Relaxed structures: Ga7Te10

In Ga7Te10, one Te atom in 20 (site 4 of 5) was replaced by Ti or V. All runs used one cell of 34 atoms, in which the atoms and the lattice relaxed.

Ga7Te10 (R32), relaxed in HISS:
{"group": "R32", "cell": {"a": 14.504, "c": 17.945}, "sites": [["Ga", "6c", 0, 0, 0.0694], ["Ga", "18f", 0.0067, 0.4163, 0.7492], ["Ga", "18f", 0.0763, 0.1921, 0.2705], ["Te", "6c", 0, 0, 0.3309], ["Te", "9d", 0, 0.5825, 0], ["Te", "9e", 0, 0.177, 0.5], ["Te", "18f", 0.0317, 0.4659, 0.3931], ["Te", "18f", 0.0578, 0.8685, 0.1293]]}

Ti substituting for Te (site 4 of 5) in Ga7Te10 (R32), 1 in 20, relaxed in HSE06:
34
Lattice="7.2644 4.1211 5.95 -7.0873 3.9637 5.8442 -0.0465 -8.2591 6.0189" pbc="T T T"
Ga -0.007 -0.189 1.247
Ga 2.19 -1.072 4.663
Te -0.704 -3.893 4.805
Ga -1.936 -1.555 4.843
Te 3.66 1.16 4.801
Ga -0.17 2.331 4.819
Te -2.764 2.619 4.801
Te 0.063 -0.127 5.904
Ga -1.15 -4.258 7.429
Ga 4.32 1.015 7.425
Ga -3.023 3.716 7.362
Te -5.218 2.161 8.028
Te 0.761 -6.053 8.214
Te 4.885 3.434 8.306
Te -1.407 2.071 8.702
Te -1.202 -2.171 8.892
Te 2.544 -0.141 8.86
Te 0.81 5.631 9.4
Te 4.936 -3.697 9.496
Te -5.385 -2.653 9.669
Ga -1.001 3.979 10.307
Ga 4.287 -1.179 10.418
Ga -2.847 -2.904 10.803
Te 0.223 -0.249 11.858
Te -3.963 0.694 11.934
Te 3.053 2.945 11.911
Te 1.137 -4.12 11.991
Ga -1.606 1.241 12.911
Te -0.517 3.611 12.912
Te 3.82 -1.458 13.016
Ga -0.712 -2.545 13.093
Ga 2.36 0.76 13.111
Ti -3.349 -1.808 13.223
Ga 0.196 -0.35 16.579

Ti substituting for Te (site 4 of 5) in Ga7Te10 (R32), 1 in 20, relaxed in PBEsol:
34
Lattice="7.2032 4.0899 5.8099 -6.9921 3.886 5.6963 -0.07 -8.0863 5.8301" pbc="T T T"
Ga -0.013 -0.213 1.234
Te 3.704 1.205 4.449
Te -0.677 -3.791 4.631
Ga 2.178 -1.07 4.595
Te -2.759 2.56 4.633
Ga -1.922 -1.479 4.731
Ga -0.167 2.313 4.71
Te 0.072 -0.103 5.856
Ga 4.292 1.13 7.154
Ga -3.045 3.642 7.219
Ga -1.172 -4.101 7.254
Te -5.194 1.993 7.835
Te 0.774 -5.909 7.966
Te 4.788 3.529 8.093
Te -1.344 1.946 8.438
Te 2.477 -0.087 8.505
Te -1.267 -2.021 8.737
Te 4.864 -3.611 9.194
Te 1.013 5.538 9.16
Te -5.384 -2.52 9.422
Ga -0.853 3.903 9.976
Ga 4.222 -1.061 10.124
Ga -2.921 -2.751 10.715
Te -3.769 0.429 11.318
Te 0.298 -0.253 11.445
Te 2.987 3.025 11.587
Te 1.142 -3.986 11.689
Ga -1.559 1.224 12.462
Te -0.461 3.605 12.592
Te 3.773 -1.38 12.72
Ga -0.754 -2.423 12.815
Ga 2.316 0.832 12.766
Ti -3.391 -1.73 13.226
Ga 0.22 -0.319 16.135

Ti substituting for Te (site 4 of 5) in Ga7Te10 (R32), 1 in 20, relaxed in r2SCAN:
34
Lattice="7.2619 4.1207 5.9565 -7.0937 3.9725 5.8549 -0.0431 -8.2521 6.017" pbc="T T T"
Ga -0.004 -0.187 1.236
Ga 2.181 -1.064 4.66
Te -0.704 -3.878 4.802
Ga -1.939 -1.541 4.829
Te 3.666 1.163 4.795
Ga -0.163 2.342 4.803
Te -2.759 2.622 4.811
Te 0.056 -0.115 5.899
Ga -1.151 -4.236 7.425
Ga 4.316 1.018 7.421
Ga -3.026 3.732 7.368
Te -5.231 2.162 8.036
Te 0.773 -6.035 8.196
Te 4.876 3.442 8.296
Te -1.405 2.068 8.717
Te -1.203 -2.161 8.901
Te 2.538 -0.136 8.862
Te 0.819 5.628 9.438
Te 4.922 -3.697 9.517
Te -5.386 -2.637 9.678
Ga -1.005 3.975 10.325
Ga 4.282 -1.166 10.43
Ga -2.844 -2.891 10.833
Te 0.213 -0.24 11.878
Te -3.964 0.69 11.928
Te 3.051 2.954 11.915
Te 1.145 -4.119 12.006
Ga -1.618 1.241 12.94
Te -0.53 3.613 12.932
Te 3.814 -1.442 13.029
Ga -0.718 -2.545 13.123
Ga 2.35 0.774 13.126
Ti -3.353 -1.778 13.248
Ga 0.193 -0.338 16.597

Ti substituting for Te (site 4 of 5) in Ga7Te10 (R32), 1 in 20, relaxed in r2SCAN+rVV10:
34
Lattice="7.1915 4.1041 5.907 -7.0047 3.9328 5.798 -0.0532 -8.1521 5.9336" pbc="T T T"
Ga -0.004 -0.204 1.221
Ga 2.167 -1.059 4.593
Te 3.663 1.172 4.642
Te -0.697 -3.823 4.719
Te -2.726 2.591 4.747
Ga -1.928 -1.498 4.757
Ga -0.138 2.328 4.751
Te 0.067 -0.109 5.849
Ga -1.148 -4.151 7.338
Ga 4.245 1.072 7.306
Ga -2.972 3.663 7.306
Te -5.169 2.081 7.945
Te 0.765 -5.964 8.084
Te 4.795 3.479 8.195
Te -1.342 1.994 8.64
Te 2.462 -0.072 8.745
Te -1.191 -2.087 8.824
Te 4.855 -3.647 9.423
Te 0.913 5.578 9.352
Te -5.333 -2.557 9.572
Ga -0.916 3.926 10.208
Ga 4.21 -1.107 10.305
Ga -2.83 -2.814 10.771
Te 0.208 -0.211 11.729
Te 3.002 3.002 11.785
Te 1.184 -4.051 11.858
Te -3.972 0.698 11.858
Ga -1.615 1.262 12.797
Te -0.514 3.621 12.821
Te 3.763 -1.385 12.898
Ga -0.684 -2.504 13.003
Ga 2.314 0.826 12.988
Ti -3.316 -1.762 13.228
Ga 0.219 -0.305 16.417

Ti substituting for Te (site 4 of 5) in Ga7Te10 (R32), 1 in 20, relaxed in HISS:
34
Lattice="7.2063 4.1225 5.933 -7.0543 3.9688 5.8539 -0.0554 -8.2224 5.9858" pbc="T T T"
Ga -0.008 -0.18 1.237
Ga 2.176 -1.083 4.669
Te -0.722 -3.852 4.8
Ga -1.939 -1.523 4.815
Te 3.621 1.141 4.804
Ga -0.163 2.318 4.809
Te -2.746 2.602 4.815
Te 0.051 -0.121 5.872
Ga -1.154 -4.228 7.397
Ga 4.262 1.03 7.399
Ga -2.98 3.651 7.356
Te -5.2 2.193 8.043
Te 0.705 -6.022 8.19
Te 4.842 3.432 8.264
Te -1.363 2.083 8.724
Te -1.192 -2.16 8.863
Te 2.504 -0.089 8.855
Te 0.747 5.668 9.39
Te 4.888 -3.611 9.489
Te -5.354 -2.619 9.645
Ga -1.012 3.999 10.315
Ga 4.235 -1.142 10.394
Ga -2.833 -2.929 10.719
Te 0.171 -0.186 11.849
Te 1.121 -4.094 11.941
Te -3.98 0.753 11.932
Te 3.016 2.982 11.886
Ga -1.649 1.291 12.909
Te -0.552 3.637 12.902
Ga -0.696 -2.514 13.018
Te 3.758 -1.391 12.974
Ti -3.332 -1.86 13.129
Ga 2.313 0.81 13.072
Ga 0.158 -0.284 16.545

V substituting for Te (site 4 of 5) in Ga7Te10 (R32), 1 in 20, spin-polarized, relaxed in HSE06:
34
Lattice="7.3702 4.2134 5.8802 -7.1901 3.9969 5.8148 -0.097 -8.2732 5.8915" pbc="T T T"
Ga 0.005 -0.169 1.216
Te 3.751 1.175 4.591
Ga 2.262 -1.107 4.675
Te -0.713 -3.876 4.791
Ga -1.899 -1.523 4.784
Ga -0.315 2.311 4.803
Te -2.911 2.51 4.769
Te 0.113 -0.11 5.879
Te -4.004 -1.097 6.186
Ga 4.459 1.11 7.257
Ga -3.159 3.674 7.321
Ga -1.247 -4.312 7.385
Te -5.369 2.172 8.003
Te 0.648 -6.065 8.134
Te 4.984 3.522 8.175
Te -1.27 2.206 8.469
Te 2.654 0.02 8.714
Te -1.331 -2.294 9.013
Te 4.96 -3.556 9.315
Te 0.858 5.754 9.287
Te -5.55 -2.645 9.505
Ga -0.973 4.093 10.13
Ga 4.391 -1.067 10.268
Ga -3.21 -2.981 10.891
Te 0.751 -3.764 11.375
Te -3.816 0.614 11.419
Te 0.271 -0.068 11.647
Ga -1.664 1.327 12.669
Te -0.528 3.693 12.731
Te 3.824 -1.367 12.843
Ga 2.396 0.867 12.911
Ga -0.891 -2.254 12.971
V -3.521 -1.866 13.428
Ga 0.127 -0.244 16.328

V substituting for Te (site 4 of 5) in Ga7Te10 (R32), 1 in 20, spin-polarized, relaxed in PBEsol:
34
Lattice="7.1943 4.1028 5.7703 -7.0416 3.922 5.7136 -0.0801 -8.1019 5.796" pbc="T T T"
Ga -0.053 -0.186 1.212
Te 3.686 1.183 4.41
Te -0.654 -3.812 4.636
Ga 2.242 -1.153 4.618
Ga -1.842 -1.478 4.707
Ga -0.267 2.268 4.686
Te -2.866 2.505 4.652
Te 0.138 -0.097 5.845
Te -3.806 -1.004 6.293
Ga 4.314 1.111 7.096
Ga -1.172 -4.188 7.24
Ga -3.11 3.667 7.23
Te -5.281 2.07 7.836
Te 0.747 -5.935 7.952
Te 4.748 3.52 8.069
Te -1.3 2.034 8.331
Te 2.49 0.011 8.546
Te -1.317 -2.114 8.811
Te 4.785 -3.616 9.101
Te 0.93 5.572 9.071
Te -5.487 -2.55 9.388
Ga -0.924 3.957 9.944
Ga 4.24 -1.094 10.078
Ga -3.12 -2.799 10.767
Te 0.785 -3.629 11.15
Te -3.747 0.383 11.195
Te 0.276 -0.09 11.362
Ga -1.643 1.288 12.423
Te -0.487 3.642 12.552
Te 3.736 -1.4 12.67
Ga 2.323 0.828 12.719
Ga -0.91 -2.23 12.761
V -3.46 -1.786 13.224
Ga 0.082 -0.329 16.051

V substituting for Te (site 4 of 5) in Ga7Te10 (R32), 1 in 20, spin-polarized, relaxed in r2SCAN:
34
Lattice="7.3407 4.2018 5.8826 -7.1711 3.9962 5.8221 -0.0925 -8.2653 5.8995" pbc="T T T"
Ga -0.004 -0.155 1.209
Te 3.735 1.173 4.582
Ga 2.243 -1.113 4.666
Te -0.715 -3.868 4.783
Ga -1.904 -1.519 4.768
Ga -0.283 2.319 4.775
Te -2.882 2.538 4.781
Te 0.1 -0.107 5.865
Te -4.015 -1.098 6.169
Ga 4.422 1.104 7.257
Ga -3.122 3.684 7.33
Ga -1.242 -4.278 7.383
Te -5.352 2.182 7.992
Te 0.666 -6.037 8.116
Te 4.941 3.52 8.167
Te -1.265 2.177 8.505
Te 2.616 0.021 8.723
Te -1.347 -2.248 8.991
Te 4.917 -3.579 9.329
Te 0.851 5.738 9.321
Te -5.528 -2.637 9.535
Ga -0.976 4.071 10.158
Ga 4.353 -1.073 10.275
Ga -3.172 -2.946 10.922
Te -3.819 0.596 11.426
Te 0.824 -3.813 11.462
Te 0.253 -0.083 11.676
Ga -1.678 1.314 12.697
Te -0.543 3.68 12.758
Te 3.804 -1.369 12.856
Ga 2.372 0.859 12.941
Ga -0.871 -2.295 12.981
V -3.479 -1.887 13.434
Ga 0.112 -0.247 16.353

V substituting for Te (site 4 of 5) in Ga7Te10 (R32), 1 in 20, spin-polarized, relaxed in r2SCAN+rVV10:
34
Lattice="7.2422 4.1615 5.8411 -7.0761 3.9545 5.7849 -0.095 -8.1681 5.8497" pbc="T T T"
Ga -0.024 -0.156 1.201
Te 3.692 1.162 4.524
Ga 2.209 -1.12 4.626
Te -0.706 -3.818 4.718
Ga -1.907 -1.484 4.713
Ga -0.24 2.3 4.736
Te -2.833 2.517 4.731
Te 0.093 -0.113 5.834
Te -4.003 -1.029 6.106
Ga 4.327 1.11 7.197
Ga -1.209 -4.188 7.323
Ga -3.081 3.643 7.281
Te -5.295 2.126 7.928
Te 0.686 -5.956 8.037
Te 4.816 3.526 8.094
Te -1.24 2.111 8.452
Te 2.515 0.02 8.647
Te -1.32 -2.153 8.914
Te 4.817 -3.563 9.265
Te 0.901 5.662 9.263
Te -5.464 -2.57 9.481
Ga -0.93 4.008 10.095
Ga 4.259 -1.055 10.2
Ga -3.108 -2.881 10.85
Te -3.79 0.542 11.337
Te 0.893 -3.778 11.41
Te 0.246 -0.077 11.58
Ga -1.675 1.303 12.615
Te -0.534 3.656 12.699
Te 3.75 -1.335 12.783
Ga -0.841 -2.283 12.895
Ga 2.332 0.888 12.855
V -3.444 -1.843 13.359
Ga 0.108 -0.246 16.235
